Relaxed structures: BeTa2

Films of BeTa2 with (101) faces were cut to different thicknesses. Each has the bulk's composition, and bare surfaces. The in-plane lattice was held at the bulk's, and all atoms relaxed.

The (101) surface of BeTa2 (I4/mcm), 3.8 Å film, relaxed in PBEsol (VASP):
6
Lattice="4.8775 0.0001 0 -1.2008 4.7274 0 0 0 15.5559" pbc="T T F"
Ta 0.918 2.021 6.712
Be -0.548 4.156 6.852
Ta 3.094 0.183 7.187
Ta 2.985 2.677 8.369
Be 0.548 3.431 8.704
Ta 0.283 0.839 8.844

The (101) surface of BeTa2 (I4/mcm), 5.6 Å film, relaxed in PBEsol (VASP):
9
Lattice="4.8775 0.0001 0 -1.2008 4.7274 0 0 0 17.4382" pbc="T T F"
Ta 0.922 2.062 6.644
Be -0.545 4.137 6.836
Ta 3.035 0.14 7.267
Ta 3.007 2.648 8.486
Be 0.577 3.296 8.719
Ta 0.551 0.765 8.952
Ta 2.991 0.175 10.171
Be 1.668 2.416 10.602
Ta -0.705 3.327 10.794

The (101) surface of BeTa2 (I4/mcm), 7.5 Å film, relaxed in PBEsol (VASP):
12
Lattice="4.8775 0.0001 0 -1.2008 4.7274 0 0 0 19.3205" pbc="T T F"
Ta 0.951 2.125 6.644
Be -0.519 4.199 6.864
Ta 3.061 0.17 7.276
Ta 3.042 2.645 8.406
Be 0.615 3.337 8.732
Ta 0.571 0.815 9.003
Ta 3.032 0.176 10.317
Be 1.787 2.382 10.589
Ta -0.64 3.074 10.915
Ta 0.542 0.822 12.045
Be 2.921 1.52 12.456
Ta 1.451 3.594 12.676

The (101) surface of BeTa2 (I4/mcm), 9.4 Å film, relaxed in PBEsol (VASP):
15
Lattice="4.8775 0.0001 0 -1.2008 4.7274 0 0 0 21.2028" pbc="T T F"
Ta 0.935 2.088 6.643
Be -0.523 4.178 6.859
Ta 3.08 0.155 7.283
Ta 2.997 2.636 8.403
Be 0.568 3.318 8.728
Ta 0.514 0.803 8.987
Ta 3.017 0.158 10.249
Be 1.773 2.356 10.601
Ta -0.664 3.021 10.954
Ta 0.578 0.754 12.216
Be 3.002 1.425 12.475
Ta 1.743 3.611 12.8
Ta -0.682 3.081 13.92
Be 4.105 0.58 14.344
Ta 1.719 1.478 14.56
